Relaxed structures: InGaSb2

In InGaSb2, one Ga atom in 9 was replaced by Zn or Hg. All runs used one cell of 36 atoms, in which the atoms and the lattice relaxed.

Zn substituting for Ga in InGaSb2 (P3m1), 1 in 9, relaxed in PBEsol (VASP):
{"group": "R3m", "cell": {"a": 13.334, "c": 22.042}, "sites": [["Ga", "3a", 0, 0, 0.1108], ["Ga", "3a", 0, 0, 0.7775], ["Ga", "18c", 0.0006, 0.3356, 0.1099], ["In", "9b", 0.1093, 0.5547, 0.9463], ["In", "9b", 0.1095, 0.2189, 0.613], ["In", "9b", 0.1106, 0.5553, 0.6125], ["Sb", "3a", 0, 0, 0.2314], ["Sb", "3a", 0, 0, 0.5614], ["Sb", "3a", 0, 0, 0.8982], ["Sb", "9b", 0.1097, 0.2194, 0.4069], ["Sb", "9b", 0.1104, 0.5552, 0.7405], ["Sb", "9b", 0.1108, 0.5554, 0.4073], ["Sb", "18c", 0.0005, 0.3328, 0.5639], ["Zn", "3a", 0, 0, 0.4427]]}

Hg substituting for Ga in InGaSb2 (P3m1), 1 in 9, relaxed in PBEsol (VASP):
{"group": "R3m", "cell": {"a": 13.386, "c": 22.121}, "sites": [["Ga", "3a", 0, 0, 0.1113], ["Ga", "3a", 0, 0, 0.7778], ["Ga", "18c", 0.0014, 0.3341, 0.4434], ["Hg", "3a", 0, 0, 0.442], ["In", "9b", 0.1079, 0.5539, 0.9446], ["In", "9b", 0.1105, 0.5553, 0.6124], ["In", "9b", 0.1106, 0.2212, 0.6141], ["Sb", "3a", 0, 0, 0.2322], ["Sb", "3a", 0, 0, 0.567], ["Sb", "3a", 0, 0, 0.8985], ["Sb", "9b", 0.1042, 0.5521, 0.0714], ["Sb", "9b", 0.1104, 0.5552, 0.4079], ["Sb", "9b", 0.1104, 0.5552, 0.7405], ["Sb", "18c", 0.0002, 0.3349, 0.2304]]}
